Relaxed structures from a DFT study of Na on Ga's site in Ga2O3 (R-3c)

They can include metastable forms and reference structures, such as a clean host or a free molecule. Learned potentials proposed many of the starting structures, and made any amorphous part.

A periodic cell (Ga75NaO114), relaxed in r2SCAN:
190
Lattice="7.4783 10.0743 4.4812 12.4638 -1.4392 -4.4812 -4.9855 11.5135 -4.4812" pbc="T T T"
O 5.464 10.259 -7.898
O 8.626 11.655 -7.948
O 8.805 8.753 -7.18
Na 7.341 10.192 -7.174
Ga 10.009 11.548 -6.604
Ga 5.015 11.481 -6.425
Ga 7.483 7.235 -6.302
O 9.153 9.673 -6.034
O 9.209 4.423 -5.603
O 11.498 5.746 -5.594
O 6.496 5.753 -5.593
O 4.226 7.054 -5.619
O 11.747 8.736 -5.592
O 1.739 8.764 -5.613
O 3.98 10.072 -5.584
O 1.722 11.392 -5.591
O 11.676 11.373 -5.622
O 9.237 13.04 -5.62
O 4.248 13.075 -5.593
O 6.51 14.396 -5.584
O 11.488 14.396 -5.603
O 9.222 15.693 -5.601
O 9.227 6.962 -5.509
O 6.673 8.715 -5.482
O 6.687 11.403 -5.486
Ga 7.477 4.309 -4.77
Ga 12.477 4.314 -4.776
Ga 0.03 8.623 -4.777
Ga 4.938 8.611 -4.756
Ga 7.493 12.938 -4.784
Ga 12.459 12.945 -4.796
Ga 2.513 12.952 -4.784
Ga 9.968 17.271 -4.781
Ga 10.043 8.517 -4.725
Ga 12.476 1.448 -4.186
Ga 4.982 5.746 -4.185
Ga 9.97 5.702 -4.154
Ga 7.345 10.047 -4.212
Ga -2.347 10.137 -4.18
Ga 2.503 10.085 -4.191
Ga 12.461 10.076 -4.205
Ga 5.005 14.39 -4.181
Ga 9.983 14.388 -4.197
Ga 12.431 18.733 -4.179
O -1.583 11.722 -3.46
O 8.237 3.018 -3.36
O 13.228 3.033 -3.366
O 5.97 4.316 -3.368
O 3.243 5.635 -3.378
O 13.22 5.632 -3.354
O 0.77 7.318 -3.367
O -1.47 8.625 -3.361
O 3.46 8.63 -3.358
O 13.436 8.64 -3.362
O 8.46 8.655 -3.4
O 0.78 9.942 -3.361
O 10.706 9.934 -3.412
O 8.256 11.575 -3.422
O 3.253 11.653 -3.352
O 13.212 11.653 -3.381
O 1.019 12.98 -3.366
O 10.958 12.95 -3.371
O 8.247 14.244 -3.369
O -1.651 14.343 -3.393
O 3.27 14.277 -3.355
O 13.229 14.289 -3.362
O 10.751 15.965 -3.375
O 8.448 17.258 -3.369
O 10.691 18.57 -3.368
O 8.374 0.062 -3.342
O 10.748 1.313 -3.346
O 10.955 4.296 -3.346
O 8.225 5.622 -3.339
O 5.717 7.3 -3.32
O 10.729 7.291 -3.323
O 5.686 9.937 -3.307
O 5.974 12.968 -3.316
O 5.734 15.971 -3.347
O 15.713 16.071 -3.344
O 13.537 17.356 -3.342
Ga 4.979 2.891 -2.556
Ga 9.961 11.504 -2.561
Ga 9.971 2.852 -2.521
Ga 14.962 2.885 -2.549
Ga -2.482 7.206 -2.513
Ga 2.497 7.196 -2.534
Ga 7.472 7.208 -2.54
Ga 12.473 7.194 -2.518
Ga 0.06 11.527 -2.54
Ga 4.978 11.531 -2.517
Ga 14.947 11.52 -2.538
Ga 2.499 15.829 -2.538
Ga 7.473 15.821 -2.542
Ga 12.49 15.861 -2.536
Ga 9.974 20.17 -2.543
Ga 4.993 0.016 -1.96
Ga 2.507 4.346 -1.98
Ga 0.021 8.621 -1.951
Ga 14.939 8.644 -1.958
Ga 7.469 12.954 -1.954
Ga 12.452 12.959 -1.956
Ga -0.022 17.271 -1.97
Ga 9.966 17.272 -1.963
Ga 7.487 4.325 -1.942
Ga 12.465 4.316 -1.941
Ga 4.979 8.643 -1.927
Ga 9.961 8.638 -1.936
Ga 17.454 12.944 -1.938
Ga 2.507 12.971 -1.949
Ga 4.985 17.3 -1.92
O 4.244 1.602 -1.163
O 1.524 2.927 -1.195
O 4.246 4.214 -1.154
O 16.67 8.502 -1.179
O 6.516 2.881 -1.127
O -0.752 4.194 -1.122
O 9.219 4.191 -1.108
O 1.745 5.898 -1.127
O 6.733 5.894 -1.104
O 11.706 5.886 -1.103
O 16.712 5.891 -1.107
O 4.006 7.205 -1.111
O 8.987 7.201 -1.114
O 13.968 7.198 -1.12
O 1.747 8.509 -1.121
O 6.728 8.514 -1.115
O 11.697 8.509 -1.119
O 4.226 10.214 -1.099
O 9.211 10.202 -1.124
O 14.181 10.212 -1.142
O 1.517 11.529 -1.123
O 6.502 11.519 -1.112
O 11.471 11.504 -1.149
O 16.458 11.514 -1.123
O 4.23 12.837 -1.107
O 9.205 12.816 -1.149
O 14.188 12.827 -1.129
O 1.739 14.528 -1.119
O 6.719 14.531 -1.121
O 11.705 14.524 -1.131
O 8.987 15.834 -1.142
O 3.996 15.864 -1.09
O 1.706 17.109 -1.124
O 6.722 17.148 -1.119
O 6.52 20.14 -1.137
O 4.209 18.885 -1.02
Ga 2.505 1.508 -0.368
Ga 2.434 18.635 -0.365
Ga 4.991 5.768 -0.305
Ga 9.969 5.757 -0.279
Ga 2.489 10.081 -0.294
Ga 7.478 10.083 -0.285
Ga 12.459 10.078 -0.302
Ga 17.415 10.072 -0.289
Ga 4.988 14.404 -0.288
Ga 9.963 14.393 -0.322
Ga 5.034 2.901 0.268
Ga 2.488 7.204 0.291
Ga 7.477 7.208 0.297
Ga 12.457 7.198 0.308
Ga 4.982 11.518 0.307
Ga 9.971 11.522 0.277
Ga 14.932 11.534 0.292
Ga 2.501 15.843 0.319
Ga 7.473 15.835 0.289
O 5.763 4.475 1.107
O 3.479 5.774 1.119
O 5.746 7.093 1.141
O 10.712 7.08 1.148
O 3.235 8.766 1.112
O 8.233 8.77 1.139
O 13.211 8.771 1.116
O 5.973 10.08 1.132
O 10.942 10.086 1.118
O 3.237 11.399 1.11
O 8.241 11.386 1.12
O 13.194 11.398 1.098
O 5.742 13.091 1.123
O 10.729 13.097 1.081
O 3.47 14.406 1.126
O 8.455 14.402 1.088
O 5.735 15.713 1.123
O 8.46 5.783 1.157
Ga 4.967 8.657 1.947
Ga 7.487 12.967 1.942
Ga 9.965 8.662 1.956
Ga 7.484 10.097 2.552
O 6.545 8.661 3.429
O 9.226 9.942 3.39
O 6.721 11.656 3.366

A periodic cell (Ga75NaO114, charge +2), relaxed in r2SCAN:
190
Lattice="7.4783 10.0743 4.4812 12.4638 -1.4392 -4.4812 -4.9855 11.5135 -4.4812" pbc="T T T"
O 8.496 11.442 -8.03
O 5.564 10.268 -7.907
Na 7.353 9.914 -6.896
Ga 5.037 11.477 -6.431
Ga 10.016 11.43 -6.303
Ga 7.407 7.087 -6.234
O 9.193 13.022 -5.669
O 9.193 4.47 -5.607
O 6.454 5.661 -5.574
O 11.465 5.772 -5.595
O 4.238 7.045 -5.615
O 9.203 7.107 -5.646
O 1.767 8.76 -5.628
O 11.725 8.766 -5.602
O 4.006 10.059 -5.596
O 1.741 11.381 -5.602
O 11.755 11.376 -5.589
O 4.247 13.076 -5.607
O 6.499 14.399 -5.589
O 11.476 14.373 -5.6
O 9.218 15.677 -5.61
O 9.062 10.034 -5.542
O 6.669 11.405 -5.477
O 6.716 8.599 -5.412
Ga 12.459 4.342 -4.776
Ga 0.096 8.592 -4.787
Ga 2.524 12.942 -4.789
Ga 7.464 12.936 -4.77
Ga 12.486 12.962 -4.763
Ga 9.978 17.261 -4.791
Ga 7.48 4.271 -4.736
Ga 4.964 8.613 -4.735
Ga 9.999 8.629 -4.732
Ga 12.365 1.51 -4.304
Ga -2.174 10.069 -4.252
Ga 4.966 5.733 -4.163
Ga 9.969 5.74 -4.168
Ga 2.516 10.089 -4.199
Ga 7.479 10.063 -4.229
Ga 12.48 10.077 -4.165
O -4.169 11.606 -4.206
Ga 4.992 14.383 -4.182
Ga 9.981 14.385 -4.188
Ga 12.443 18.753 -4.177
O 8.395 0.043 -3.359
O 10.732 1.325 -3.369
O 8.229 3.013 -3.352
O 13.216 2.964 -3.38
O 10.948 4.302 -3.361
O 3.228 5.631 -3.364
O 8.229 5.641 -3.364
O 13.215 5.604 -3.362
O 0.753 7.323 -3.366
O 10.725 7.31 -3.36
O 3.461 8.632 -3.362
O 13.435 8.622 -3.36
O 0.757 9.942 -3.388
O -1.706 11.654 -3.388
O 3.258 11.653 -3.366
O 13.222 11.662 -3.353
O 10.953 12.945 -3.369
O 1.003 12.954 -3.354
O 3.258 14.279 -3.353
O 8.249 14.251 -3.38
O 13.226 14.293 -3.355
O 10.747 15.962 -3.38
O 15.705 16.092 -3.359
O 8.46 17.253 -3.374
O 10.707 18.567 -3.378
O 5.964 4.311 -3.336
O 5.703 7.273 -3.294
O -1.49 8.624 -3.339
O 8.474 8.634 -3.315
O 5.745 9.915 -3.323
O 10.763 9.937 -3.32
O 8.24 11.631 -3.344
O 5.965 12.979 -3.318
O -1.677 14.26 -3.326
O 5.735 15.961 -3.349
O 13.55 17.369 -3.33
Ga 4.999 11.506 -2.561
Ga 7.485 15.816 -2.554
Ga 4.982 2.887 -2.54
Ga 9.969 2.86 -2.519
Ga 14.941 2.862 -2.529
Ga -2.501 7.205 -2.518
Ga 2.49 7.207 -2.533
Ga 7.465 7.204 -2.53
Ga 12.461 7.18 -2.539
Ga 0.053 11.512 -2.511
Ga 9.965 11.504 -2.541
Ga 14.956 11.517 -2.533
Ga 2.511 15.832 -2.521
Ga 12.457 15.844 -2.531
Ga 9.995 20.158 -2.549
Ga 5.031 0.004 -1.994
Ga 2.494 4.359 -1.977
Ga 14.935 8.636 -1.967
Ga 7.474 12.953 -1.958
Ga 17.423 12.965 -1.956
Ga -0.03 17.255 -1.963
Ga 9.981 17.263 -1.969
Ga 7.483 4.324 -1.931
Ga 12.457 4.303 -1.943
Ga 0.009 8.638 -1.929
Ga 4.983 8.636 -1.933
Ga 9.961 8.628 -1.937
Ga 2.509 12.961 -1.945
Ga 12.451 12.951 -1.933
Ga 5.004 17.264 -1.937
O -0.767 4.233 -1.165
O 16.672 8.492 -1.185
O 6.535 20.134 -1.19
O 4.302 1.571 -1.138
O 1.512 2.936 -1.135
O 6.516 2.878 -1.11
O 4.225 4.179 -1.106
O 9.21 4.191 -1.108
O 1.726 5.9 -1.126
O 6.734 5.882 -1.09
O 11.708 5.881 -1.124
O 16.718 5.881 -1.106
O 3.995 7.197 -1.108
O 8.996 7.194 -1.075
O 13.971 7.181 -1.135
O 1.733 8.505 -1.127
O 6.725 8.495 -1.096
O 11.689 8.496 -1.087
O 4.221 10.208 -1.126
O 9.221 10.198 -1.095
O 14.191 10.201 -1.142
O 1.526 11.514 -1.121
O 6.485 11.526 -1.119
O 11.47 11.507 -1.103
O 16.455 11.526 -1.124
O 4.228 12.84 -1.12
O 9.204 12.821 -1.118
O 14.185 12.813 -1.11
O 1.752 14.534 -1.113
O 6.724 14.54 -1.125
O 11.686 14.51 -1.117
O 8.982 15.842 -1.137
O 4.001 15.882 -1.08
O 1.707 17.118 -1.117
O 6.716 17.165 -1.114
O 4.22 19.032 -0.997
Ga 7.468 10.09 -0.365
Ga 2.42 18.651 -0.373
Ga 2.674 1.713 -0.305
Ga 9.978 5.739 -0.299
Ga 4.981 5.764 -0.305
Ga 2.494 10.069 -0.304
Ga 12.475 10.072 -0.328
Ga 17.394 10.062 -0.288
Ga 4.984 14.402 -0.301
Ga 9.952 14.395 -0.316
Ga 5.088 2.913 0.316
Ga 2.485 7.181 0.287
Ga 7.467 7.199 0.298
Ga 12.497 7.181 0.273
Ga 4.955 11.528 0.266
Ga 9.96 11.529 0.284
Ga 14.934 11.52 0.294
Ga 2.494 15.85 0.319
Ga 7.462 15.833 0.285
O 5.767 4.474 1.133
O 3.468 5.741 1.123
O 10.751 7.019 1.133
O 5.737 7.075 1.139
O 3.219 8.75 1.103
O 13.214 8.768 1.104
O 5.924 10.052 1.075
O 3.232 11.391 1.105
O 8.209 11.39 1.109
O 13.185 11.382 1.101
O 5.716 13.101 1.097
O 10.716 13.085 1.131
O 3.463 14.421 1.132
O 8.45 14.404 1.099
O 5.724 15.724 1.115
O 8.47 5.806 1.198
O 8.234 8.782 1.17
O 10.879 10.096 1.206
Ga 9.993 8.56 1.803
Ga 4.927 8.622 1.933
Ga 7.455 12.98 1.881
Ga 7.329 10.122 2.407
O 6.674 11.692 3.301
O 6.541 8.668 3.392
O 9.077 10.21 3.518

A periodic cell (Ga31NaO48, charge +2), relaxed in HSE06:
80
Lattice="-4.9855 -8.6352 0 -9.971 0 0 -4.9855 -2.8784 -8.9624" pbc="T T T"
Ga -10.066 -8.602 -8.769
O -19.103 -11.411 -8.658
Ga -12.132 -4.354 -8.719
Ga -14.868 -8.569 -8.606
Ga -7.476 -4.288 -8.642
O -8.937 -10.168 -8.03
O -9.204 -7.124 -7.863
O -6.929 -2.694 -7.885
O -14.036 -10.027 -7.794
O -11.695 -8.752 -7.82
O -16.64 -8.748 -7.82
O -14.191 -6.925 -7.819
O -11.454 -5.799 -7.797
O -6.397 -5.693 -7.805
O -9.225 -4.489 -7.844
O -11.675 -2.768 -7.848
Ga -12.459 -7.22 -6.979
Ga -7.498 -7.221 -7.019
Ga -9.914 -2.897 -6.992
Na -5.136 -3.048 -6.896
Ga -12.428 -10.124 -6.426
Ga -9.978 -5.79 -6.395
Ga -17.414 -10.198 -6.303
Ga -15.04 -5.895 -6.232
O -8.275 -8.611 -5.687
O -15.687 -10.265 -5.568
O -13.227 -8.526 -5.594
O -15.998 -7.324 -5.575
O -10.971 -7.22 -5.565
O -8.241 -5.962 -5.608
O -13.245 -5.888 -5.629
O -10.711 -4.23 -5.577
O -8.461 -2.923 -5.554
O -13.382 -2.949 -5.536
O -10.833 -10.203 -5.426
O -5.761 -4.382 -5.418
Ga -14.934 -8.706 -4.795
Ga -9.976 -8.679 -4.816
Ga -12.442 -4.363 -4.762
Ga -7.506 -4.392 -4.744
Ga -4.977 -2.926 -4.253
Ga -7.508 -7.252 -4.169
Ga -12.475 -7.233 -4.165
Ga -9.975 -2.924 -4.167
O -6.54 -8.71 -3.387
O -9.246 -7.365 -3.399
O -14.238 -7.343 -3.378
O -11.717 -5.659 -3.362
O -4.264 -1.344 -3.368
O -6.786 -5.706 -3.311
O -9 -4.33 -3.288
O -4.005 -4.334 -3.334
O -6.728 -3.115 -3.311
O -11.68 -3.024 -3.308
O -9.217 -1.324 -3.304
O -11.591 -8.626 -3.207
Ga -7.453 -1.557 -2.686
Ga -5.017 -5.759 -2.596
Ga -9.976 -5.796 -2.54
Ga -2.555 -1.485 -2.54
Ga -9.962 -8.662 -1.99
Ga -15.106 -8.611 -2.045
Ga -12.481 -4.323 -1.988
Ga -7.481 -4.344 -1.916
O -8.25 -8.787 -1.175
O -5.787 -7.045 -1.155
O -5.925 -1.488 -1.164
O -10.652 -7.076 -1.145
O -13.443 -5.724 -1.125
O -8.456 -5.727 -1.057
O -10.75 -4.503 -1.108
O -5.748 -4.423 -1.121
O -3.188 -2.76 -1.097
O -10.906 -1.415 -1.058
O -8.251 -2.572 -0.978
O -13.385 -8.506 -0.902
Ga -10.051 -2.951 -0.385
Ga -7.522 -7.237 -0.278
Ga -12.271 -6.936 -0.305
Ga -4.879 -2.925 -0.298

A periodic cell (Ga31NaO48), relaxed in HSE06:
80
Lattice="-4.9855 -8.6352 0 -9.971 0 0 -4.9855 -2.8784 -8.9624" pbc="T T T"
Ga -9.959 -8.616 -8.663
Ga -7.502 -4.287 -8.674
Ga -14.933 -8.577 -8.649
Ga -12.318 -4.258 -8.644
O -8.814 -9.913 -7.962
O -16.624 -8.633 -7.866
O -9.168 -7.034 -7.863
O -9.222 -4.448 -7.852
O -11.569 -2.661 -7.94
O -7.014 -2.683 -7.912
O -14.036 -9.976 -7.819
O -11.682 -8.736 -7.822
O -14.194 -6.927 -7.821
O -11.448 -5.774 -7.839
O -6.398 -5.647 -7.821
O -13.63 -4.184 -7.162
Na -5.132 -2.754 -7.201
Ga -12.457 -7.197 -6.998
Ga -7.442 -7.144 -7.016
Ga -9.916 -2.85 -7.028
Ga -17.41 -10.02 -6.618
Ga -12.44 -10.102 -6.424
Ga -9.969 -5.779 -6.442
Ga -14.959 -5.724 -6.289
O -13.284 -3.29 -6.054
O -15.768 -10.224 -5.613
O -13.239 -8.552 -5.591
O -8.218 -8.561 -5.62
O -15.942 -7.204 -5.573
O -10.94 -7.22 -5.599
O -8.238 -5.924 -5.609
O -10.704 -4.232 -5.593
O -8.489 -2.891 -5.578
O -10.787 -10.197 -5.482
O -13.22 -6.003 -5.514
O -5.817 -4.255 -5.462
Ga -14.975 -8.677 -4.783
Ga -9.958 -8.667 -4.81
Ga -12.406 -4.446 -4.752
Ga -7.546 -4.367 -4.744
Ga -12.486 -7.265 -4.169
Ga -7.481 -7.233 -4.178
Ga -9.991 -2.894 -4.205
Ga -5.163 -2.915 -4.202
O -6.511 -8.665 -3.356
O -9.227 -7.353 -3.388
O -11.714 -5.66 -3.364
O -4.027 -4.293 -3.428
O -11.742 -3.011 -3.404
O -4.24 -1.393 -3.445
O -11.513 -8.647 -3.304
O -14.226 -7.358 -3.335
O -6.769 -5.667 -3.306
O -9.024 -4.333 -3.337
O -6.817 -3.022 -3.274
O -9.253 -1.334 -3.344
Ga -5.004 -5.755 -2.554
Ga -2.551 -1.439 -2.574
Ga -9.982 -5.79 -2.549
Ga -7.535 -1.429 -2.505
Ga -10.01 -8.635 -1.966
Ga -12.493 -4.299 -1.994
Ga -14.982 -8.621 -1.93
Ga -7.491 -4.304 -1.897
O -8.279 -8.771 -1.211
O -10.736 -7.042 -1.166
O -13.458 -5.715 -1.218
O -10.76 -4.452 -1.16
O -13.237 -8.785 -1.081
O -5.755 -7.064 -1.102
O -8.478 -5.73 -1.087
O -5.738 -4.436 -1.123
O -3.228 -2.74 -1.131
O -5.956 -1.46 -1.126
O -10.922 -1.42 -1.058
O -8.271 -2.71 -1.006
Ga -12.474 -7.139 -0.389
Ga -10.041 -2.948 -0.37
Ga -7.514 -7.204 -0.296
Ga -4.959 -2.889 -0.296

A periodic cell (Ga31NaO48, charge -2), relaxed in HSE06:
80
Lattice="-4.9855 -8.6352 0 -9.971 0 0 -4.9855 -2.8784 -8.9624" pbc="T T T"
Ga -14.958 -8.634 -8.663
Ga -9.957 -8.629 -8.655
Ga -12.468 -4.331 -8.656
Ga -7.491 -4.304 -8.655
O -8.86 -9.925 -7.905
O -14.138 -4.633 -7.906
O -6.918 -2.705 -7.904
O -14.032 -10.05 -7.833
O -11.693 -8.753 -7.841
O -16.647 -8.725 -7.834
O -14.195 -7.123 -7.833
O -9.202 -7.042 -7.839
O -11.474 -5.779 -7.841
O -6.514 -5.746 -7.842
O -9.24 -4.441 -7.838
O -11.71 -2.763 -7.841
Na -4.988 -2.878 -7.104
Ga -12.479 -7.21 -7.015
Ga -7.459 -7.199 -7.015
Ga -9.98 -2.857 -7.015
Ga -17.512 -10.095 -6.443
Ga -12.417 -10.115 -6.443
Ga -9.973 -5.756 -6.43
Ga -14.946 -5.693 -6.444
O -15.733 -10.203 -5.597
O -13.214 -8.523 -5.596
O -8.237 -8.494 -5.591
O -15.928 -7.179 -5.596
O -10.952 -7.187 -5.595
O -13.21 -5.894 -5.591
O -8.244 -5.89 -5.596
O -10.724 -4.195 -5.595
O -8.473 -2.884 -5.589
O -10.782 -10.141 -5.502
O -5.772 -4.267 -5.502
O -13.365 -2.864 -5.502
Ga -14.959 -8.635 -4.802
Ga -9.981 -8.629 -4.765
Ga -12.457 -4.313 -4.765
Ga -7.48 -4.327 -4.765
Ga -4.988 -2.878 -4.307
Ga -12.472 -7.194 -4.19
Ga -7.477 -7.201 -4.191
Ga -9.969 -2.872 -4.19
O -6.498 -8.636 -3.366
O -14.204 -7.322 -3.365
O -9.222 -7.312 -3.371
O -11.697 -5.623 -3.37
O -8.997 -4.328 -3.371
O -4.001 -4.305 -3.355
O -6.715 -3.015 -3.355
O -9.216 -1.304 -3.365
O -4.244 -1.308 -3.355
O -11.507 -8.608 -3.317
O -6.736 -5.657 -3.316
O -11.674 -2.998 -3.316
Ga -9.973 -5.756 -2.53
Ga -4.972 -5.744 -2.541
Ga -7.478 -1.457 -2.541
Ga -2.512 -1.43 -2.541
Ga -9.993 -8.64 -1.954
Ga -12.46 -4.295 -1.954
Ga -7.463 -4.333 -1.954
Ga -14.958 -8.634 -1.938
O -8.266 -8.761 -1.172
O -13.428 -5.731 -1.171
O -8.226 -2.779 -1.174
O -13.225 -8.772 -1.119
O -10.742 -7.064 -1.126
O -5.736 -7.067 -1.119
O -8.457 -5.768 -1.125
O -10.719 -4.438 -1.127
O -5.734 -4.449 -1.11
O -3.254 -2.742 -1.11
O -10.958 -1.431 -1.119
O -5.973 -1.444 -1.11
Ga -12.478 -7.17 -0.288
Ga -7.495 -7.218 -0.289
Ga -9.945 -2.879 -0.289
Ga -4.988 -2.877 -0.292

A periodic cell (Ga31NaO48, charge -1, net moment 1 μB), relaxed in HSE06:
80
Lattice="-4.9855 -8.6352 0 -9.971 0 0 -4.9855 -2.8784 -8.9624" pbc="T T T"
Ga -14.965 -8.642 -8.689
Ga -10.018 -8.541 -8.732
Ga -7.478 -4.305 -8.651
Ga -12.471 -4.341 -8.643
O -8.805 -9.812 -7.89
O -14.142 -4.639 -7.899
O -6.913 -2.699 -7.9
O -14.053 -10.047 -7.837
O -16.762 -8.765 -7.821
O -11.697 -8.744 -7.849
O -14.227 -7.14 -7.826
O -9.214 -7.042 -7.845
O -11.481 -5.784 -7.843
O -6.522 -5.759 -7.836
O -9.239 -4.444 -7.846
O -11.727 -2.741 -7.837
Na -4.962 -2.861 -7.115
Ga -12.492 -7.214 -7.012
Ga -7.494 -7.167 -6.985
Ga -9.971 -2.872 -7.021
Ga -12.409 -10.122 -6.435
Ga -9.991 -5.755 -6.43
Ga -14.956 -5.69 -6.44
Ga -17.433 -10.122 -6.331
O -15.692 -10.198 -5.582
O -13.206 -8.529 -5.601
O -8.227 -8.513 -5.583
O -15.935 -7.195 -5.604
O -10.951 -7.188 -5.589
O -13.216 -5.906 -5.591
O -8.258 -5.897 -5.589
O -10.728 -4.19 -5.6
O -8.472 -2.885 -5.592
O -10.762 -10.14 -5.519
O -5.772 -4.264 -5.503
O -13.362 -2.873 -5.506
Ga -14.937 -8.622 -4.786
Ga -9.979 -8.631 -4.768
Ga -12.456 -4.326 -4.763
Ga -7.48 -4.328 -4.775
Ga -4.991 -2.88 -4.309
Ga -12.459 -7.201 -4.194
Ga -7.475 -7.206 -4.18
Ga -9.959 -2.876 -4.181
O -6.493 -8.639 -3.358
O -14.197 -7.327 -3.364
O -9.221 -7.322 -3.37
O -11.697 -5.629 -3.363
O -8.993 -4.331 -3.372
O -3.992 -4.308 -3.36
O -6.714 -3.019 -3.36
O -9.211 -1.304 -3.356
O -4.241 -1.317 -3.355
O -11.507 -8.615 -3.308
O -6.731 -5.661 -3.319
O -11.67 -3.004 -3.318
Ga -4.966 -5.747 -2.574
Ga -9.964 -5.757 -2.547
Ga -7.476 -1.468 -2.542
Ga -2.508 -1.441 -2.535
Ga -9.98 -8.655 -1.969
Ga -12.461 -4.298 -1.954
Ga -7.472 -4.332 -1.964
Ga -14.971 -8.643 -1.943
O -8.264 -8.767 -1.168
O -13.428 -5.748 -1.163
O -8.226 -2.782 -1.17
O -13.251 -8.773 -1.096
O -10.722 -7.067 -1.129
O -5.719 -7.064 -1.094
O -8.454 -5.775 -1.131
O -10.728 -4.457 -1.107
O -5.728 -4.421 -1.141
O -3.254 -2.746 -1.112
O -10.96 -1.438 -1.113
O -5.986 -1.432 -1.104
Ga -12.443 -7.218 -0.382
Ga -7.499 -7.223 -0.286
Ga -9.949 -2.881 -0.287
Ga -4.983 -2.848 -0.297

A periodic cell (Ga31NaO48, charge +4), relaxed in HSE06:
80
Lattice="-4.9855 -8.6352 0 -9.971 0 0 -4.9855 -2.8784 -8.9624" pbc="T T T"
Ga -14.898 -8.45 -8.758
Ga -7.568 -4.391 -8.759
Ga -10.083 -8.601 -8.689
Ga -12.117 -4.333 -8.701
O -14.053 -2.76 -8.546
O -8.885 -10.136 -7.96
O -12.463 -11.127 -7.926
O -16.528 -8.74 -7.853
O -13.782 -10.446 -7.819
O -11.719 -8.764 -7.754
O -9.176 -7.146 -7.842
O -14.196 -6.927 -7.835
O -11.438 -5.798 -7.797
O -6.412 -5.652 -7.798
O -9.213 -4.557 -7.834
O -11.618 -2.774 -7.812
Ga -12.46 -7.192 -6.997
Ga -7.453 -7.24 -7.014
Na -5.444 -3.053 -7.05
Ga -9.952 -3.063 -6.874
Ga -9.958 -5.866 -6.383
Ga -17.415 -10.256 -6.318
Ga -12.435 -9.993 -6.196
Ga -15.029 -5.876 -6.223
O -8.22 -8.629 -5.706
O -15.661 -10.281 -5.583
O -13.301 -8.491 -5.574
O -15.993 -7.302 -5.572
O -8.229 -5.971 -5.583
O -13.238 -5.903 -5.642
O -13.409 -2.994 -5.584
O -10.791 -10.207 -5.465
O -10.975 -7.255 -5.54
O -10.68 -4.285 -5.533
O -8.429 -2.905 -5.509
O -5.78 -4.367 -5.437
Ga -14.994 -8.7 -4.766
Ga -9.913 -8.684 -4.849
Ga -12.455 -4.378 -4.785
Ga -7.505 -4.397 -4.721
Ga -4.971 -2.952 -4.304
Ga -7.488 -7.224 -4.186
Ga -12.485 -7.234 -4.149
Ga -9.964 -2.911 -4.123
O -6.525 -8.696 -3.372
O -9.23 -7.362 -3.399
O -11.727 -5.651 -3.366
O -3.994 -4.329 -3.35
O -4.298 -1.336 -3.423
O -14.236 -7.346 -3.349
O -6.766 -5.721 -3.252
O -8.977 -4.328 -3.281
O -6.708 -3.106 -3.308
O -11.68 -2.996 -3.313
O -9.216 -1.328 -3.258
O -11.619 -8.618 -3.17
Ga -2.606 -1.471 -2.655
Ga -9.992 -5.789 -2.631
Ga -4.973 -5.746 -2.574
Ga -7.439 -1.564 -2.644
Ga -10.003 -8.658 -2.02
Ga -15.046 -8.638 -2.035
Ga -12.48 -4.307 -2.006
Ga -7.456 -4.302 -1.923
O -8.249 -8.797 -1.256
O -10.728 -4.422 -1.157
O -5.911 -1.482 -1.152
O -5.713 -7.08 -1.095
O -10.603 -7.034 -1.122
O -13.432 -5.707 -1.122
O -5.753 -4.458 -1.091
O -3.225 -2.748 -1.147
O -8.448 -5.701 -1.041
O -8.233 -2.562 -0.974
O -10.891 -1.309 -0.896
O -13.371 -8.503 -0.822
Ga -7.474 -7.202 -0.644
Ga -10.034 -2.885 -0.368
Ga -12.258 -6.906 -0.319
Ga -4.916 -2.955 -0.297

A periodic cell (Ga31NaO48, charge +1, net moment 1 μB), relaxed in HSE06:
80
Lattice="-4.9855 -8.6352 0 -9.971 0 0 -4.9855 -2.8784 -8.9624" pbc="T T T"
Ga -14.921 -8.586 -8.692
Ga -9.941 -8.616 -8.652
Ga -7.545 -4.355 -8.732
Ga -12.319 -4.258 -8.643
O -8.808 -9.929 -7.958
O -16.577 -8.662 -7.852
O -9.149 -7.045 -7.865
O -9.22 -4.475 -7.852
O -11.554 -2.675 -7.928
O -7.182 -2.643 -7.903
O -13.967 -10.093 -7.786
O -11.689 -8.762 -7.826
O -14.195 -6.957 -7.829
O -11.444 -5.779 -7.84
O -6.402 -5.641 -7.821
Na -5.195 -2.759 -7.274
O -13.655 -4.173 -7.177
Ga -12.452 -7.195 -7.013
Ga -7.423 -7.163 -7.009
Ga -9.938 -2.93 -6.969
Ga -17.409 -10.044 -6.608
Ga -9.957 -5.811 -6.439
Ga -12.441 -10.047 -6.309
Ga -14.953 -5.719 -6.288
O -13.306 -3.282 -6.057
O -15.754 -10.236 -5.605
O -8.2 -8.564 -5.624
O -13.259 -8.53 -5.582
O -15.935 -7.197 -5.569
O -10.942 -7.236 -5.603
O -8.233 -5.931 -5.602
O -10.689 -4.246 -5.589
O -8.473 -2.886 -5.557
O -10.762 -10.198 -5.507
O -13.21 -5.998 -5.529
O -5.825 -4.243 -5.486
Ga -14.991 -8.672 -4.771
Ga -9.937 -8.665 -4.811
Ga -12.409 -4.44 -4.765
Ga -7.539 -4.373 -4.741
Ga -12.48 -7.258 -4.165
Ga -7.472 -7.226 -4.182
Ga -9.979 -2.892 -4.179
Ga -5.146 -2.919 -4.221
O -4.239 -1.388 -3.455
O -9.216 -7.354 -3.385
O -11.711 -5.657 -3.369
O -4.016 -4.293 -3.441
O -11.73 -3.009 -3.398
O -6.501 -8.662 -3.349
O -11.503 -8.647 -3.313
O -14.219 -7.353 -3.335
O -6.757 -5.669 -3.291
O -9.012 -4.335 -3.33
O -6.799 -3.018 -3.282
O -9.243 -1.332 -3.328
Ga -9.983 -5.791 -2.573
Ga -4.981 -5.747 -2.562
Ga -2.553 -1.439 -2.609
Ga -7.513 -1.429 -2.499
Ga -10.002 -8.64 -1.97
Ga -12.479 -4.304 -1.999
Ga -14.952 -8.634 -1.939
Ga -7.48 -4.287 -1.909
O -8.255 -8.765 -1.218
O -10.709 -7.041 -1.152
O -13.443 -5.716 -1.215
O -10.748 -4.451 -1.162
O -3.237 -2.741 -1.151
O -13.217 -8.786 -1.08
O -5.721 -7.087 -1.084
O -8.473 -5.726 -1.086
O -5.737 -4.457 -1.118
O -5.944 -1.463 -1.129
O -8.262 -2.711 -1.005
O -10.912 -1.39 -0.999
Ga -7.465 -7.161 -0.414
Ga -12.462 -7.146 -0.387
Ga -10.029 -2.946 -0.362
Ga -4.976 -2.905 -0.301
